Computed properties of Mo3Cu2Al (P4/mmm)

Mo3Cu2Al was built from Ti3Cu2Al (P4/mmm) by replacing Ti by Mo.

The geometry is from r2SCAN (our DFT code, 500 eV cutoff) under symmetry constraints. Values from PBEsol (our DFT code) follow a separate relaxation.

Computing times, on virtual CPUs of a shared AMD EPYC server
Method | k-points | One run
r2SCAN (our DFT code) | 13×13×3 | 36 s on 1 CPU
PBEsol (our DFT code) | 13×13×3 | 25 s on 1 CPU
rSCAN (GPAW) | 13×13×3 | not given
r2SCAN-L (VASP) | 13×13×3 | not given
HSE06 (our DFT code) | 11×11×3 | 50 s on 4 CPUs
One run is the wall time to compute the 6-atom cell from scratch, at fixed geometry with those k-points, plus any analysis of its bands, orbitals and charges, which differs between methods.

The plasma energy is the unscreened one, from the bands' slopes on the Fermi surface, which was sampled on a fine grid of its own, and not on the k-mesh. It is not the plasmon's energy, which is shifted by transitions between bands. Among metals that have been measured, Drude fits to optical data mostly come within 10% of such values for simple and noble metals. They are up to about 40% lower for transition metals and their compounds, and lower still for strongly correlated ones. The mean over directions is a root mean square, and can be far from the value in any one direction: here the values in the basal plane and along c differ by a factor of up to 2.1. The resistivity is only the part that phonons cause in a perfect, ordered crystal, by the Boltzmann equation with harmonic phonons and no thermal expansion. In tests, half of 74 compounds measured 1.1 to 2 times r2SCAN's value, or 1.2 to 2.1 times PBEsol's, in part from their defects. A quarter measured more, carbides often several times as much, and a few about a third less than was computed. The mean over directions is the inverse of the mean conductivity, and is near a polycrystal's value.

The crystal is tetragonal (P4/mmm). Its primitive cell in extended XYZ format, in Å:
6
Lattice="2.6433 0 0 0 2.6433 0 0 0 12.0877" pbc="T T T"
Al 1.322 1.322 6.044
Mo 0 0 0
Mo 0 0 3.977
Mo 0 0 8.11
Cu 1.322 1.322 1.994
Cu 1.322 1.322 10.094

Formation energy (eV/atom): r2SCAN gives 0.122, PBEsol gives 0.122
Volume per atom (Å³): r2SCAN gives 14.08, PBEsol gives 13.86
Resistivity from phonons at 300 K (mean over directions), in μΩ cm: PBEsol gives 18.8
Drude plasma energy (mean over directions), in eV: r2SCAN gives 4.95, PBEsol gives 5.08

It has no band gap in r2SCAN, and the states at the Fermi level are mainly Mo d. It has none in HSE06 either. The force field EAM has no result, as it relaxes the crystal to another structure.

At 0 K, r2SCAN finds an imaginary vibration in a supercell of 432 atoms, which may only come from too few k-points, though PBEsol finds no imaginary vibration in a supercell of 300 atoms. In r2SCAN it is unstable against its elements.